Crystal record: Ga3Al4P4As3 (R3m)

This crystal was built from In3Al4P4As3 (R3m; itself made from AlP by substitution) by replacing In by Ga.

We optimised the atoms and lattice with plane-wave PBE in VASP, keeping the symmetry. For comparison we relaxed it with the machine-learned potential MACE-MPA-0.

Computing times, on virtual CPUs of a shared server
Method | k-points | One run
PBE (VASP) | 8×8×8 | 2.2 min on 6 CPUs
MACE-MPA-0 | n/a | under 1 s on 1 CPU
One run is the wall time to compute the 14-atom cell from scratch, at fixed geometry with those k-points, plus any analysis of its bands, orbitals and charges, which differs between methods.

The formation energy's elemental references include orthorhombic P.

Trigonal, R3m (No. 160, hexagonal axes), with a = 3.962 Å, c = 67.979 Å
Al 3a (0, 0, 0.0005), 3a (0, 0, 0.4295), 3a (0, 0, 0.8585), 3a (0, 0, 0.2845)
P 3a (0, 0, 0.6782), 3a (0, 0, 0.1072), 3a (0, 0, 0.5362), 3a (0, 0, 0.2495)
As 3a (0, 0, 0.3930), 3a (0, 0, 0.8220), 3a (0, 0, 0.9640)
Ga 3a (0, 0, 0.7133), 3a (0, 0, 0.1423), 3a (0, 0, 0.5714)

At 0 K, MACE-MPA-0 finds no imaginary vibration in a supercell of 56 atoms.

Property | PBE | MACE-MPA-0
Band gap (eV) | 1.19 | n/a
Formation energy (eV/atom) | −0.484 | −0.487
Volume per atom (Å³) | 22.00 | 21.87
Bulk modulus (GPa) | n/a | 85
Harmonic-mean electron mass (m_e) | 0.118 | n/a
Harmonic-mean hole mass (m_e) | 0.21 | n/a

In PBE the gap is direct; the valence edge is mainly As p.